Relaxed structures: Sc7InN8

In Sc7InN8, every Sc atom was replaced by Al or Ga. Each began in the structure of Sc7InN8, and the atoms and the lattice relaxed within its symmetry.

Sc7InN8 (Cmmm), relaxed in r2SCAN (VASP):
{"group": "Cmmm", "cell": {"a": 6.393, "b": 18.148, "c": 3.206}, "sites": [["In", "2c", 0, 0.5, 0.5], ["N", "4e", 0.25, 0.25, 0], ["N", "4g", 0.2412, 0, 0], ["N", "4j", 0, 0.1254, 0.5], ["N", "4j", 0, 0.3716, 0.5], ["Sc", "2d", 0, 0, 0.5], ["Sc", "4j", 0, 0.25, 0.5], ["Sc", "8p", 0.2496, 0.1258, 0]]}

Al7InN8 (Cmmm), relaxed in r2SCAN (VASP):
{"group": "Cmmm", "cell": {"a": 5.855, "b": 16.58, "c": 2.914}, "sites": [["Al", "2d", 0, 0, 0.5], ["Al", "4j", 0, 0.2499, 0.5], ["Al", "8p", 0.2448, 0.1297, 0], ["In", "2c", 0, 0.5, 0.5], ["N", "4e", 0.25, 0.25, 0], ["N", "4g", 0.2238, 0, 0], ["N", "4j", 0, 0.1287, 0.5], ["N", "4j", 0, 0.3677, 0.5]]}

Al7InN8 (Cmmm), relaxed in PBE (VASP):
{"group": "Cmmm", "cell": {"a": 5.905, "b": 16.723, "c": 2.939}, "sites": [["Al", "2d", 0, 0, 0.5], ["Al", "4j", 0, 0.2499, 0.5], ["Al", "8p", 0.2448, 0.1297, 0], ["In", "2c", 0, 0.5, 0.5], ["N", "4e", 0.25, 0.25, 0], ["N", "4g", 0.2233, 0, 0], ["N", "4j", 0, 0.1287, 0.5], ["N", "4j", 0, 0.3676, 0.5]]}

Ga7InN8 (Cmmm), relaxed in r2SCAN (VASP):
{"group": "Cmmm", "cell": {"a": 6.072, "b": 17.176, "c": 3.028}, "sites": [["Ga", "2d", 0, 0, 0.5], ["Ga", "4j", 0, 0.2504, 0.5], ["Ga", "8p", 0.2452, 0.1287, 0], ["In", "2c", 0, 0.5, 0.5], ["N", "4e", 0.25, 0.25, 0], ["N", "4g", 0.2302, 0, 0], ["N", "4j", 0, 0.1284, 0.5], ["N", "4j", 0, 0.3698, 0.5]]}

Ga7InN8 (Cmmm), relaxed in PBE (VASP):
{"group": "Cmmm", "cell": {"a": 6.14, "b": 17.38, "c": 3.062}, "sites": [["Ga", "2d", 0, 0, 0.5], ["Ga", "4j", 0, 0.2504, 0.5], ["Ga", "8p", 0.2453, 0.1289, 0], ["In", "2c", 0, 0.5, 0.5], ["N", "4e", 0.25, 0.25, 0], ["N", "4g", 0.2298, 0, 0], ["N", "4j", 0, 0.1287, 0.5], ["N", "4j", 0, 0.3699, 0.5]]}

Ga7InN8 (Cmmm), held on the lattice of Sc7InN8, relaxed in r2SCAN (VASP):
{"group": "Cmmm", "cell": {"a": 6.393, "b": 18.148, "c": 3.206}, "sites": [["Ga", "2d", 0, 0, 0.5], ["Ga", "4j", 0, 0.251, 0.5], ["Ga", "8p", 0.2436, 0.1328, 0], ["In", "2c", 0, 0.5, 0.5], ["N", "4e", 0.25, 0.25, 0], ["N", "4g", 0.2273, 0, 0], ["N", "4j", 0, 0.1338, 0.5], ["N", "4j", 0, 0.3684, 0.5]]}

Ga7InN8 (Cmmm), held on the lattice of Sc7InN8, relaxed in PBE (VASP):
{"group": "Cmmm", "cell": {"a": 6.41, "b": 18.207, "c": 3.215}, "sites": [["Ga", "2d", 0, 0, 0.5], ["Ga", "4j", 0, 0.2506, 0.5], ["Ga", "8p", 0.2441, 0.132, 0], ["In", "2c", 0, 0.5, 0.5], ["N", "4e", 0.25, 0.25, 0], ["N", "4g", 0.227, 0, 0], ["N", "4j", 0, 0.1332, 0.5], ["N", "4j", 0, 0.3691, 0.5]]}
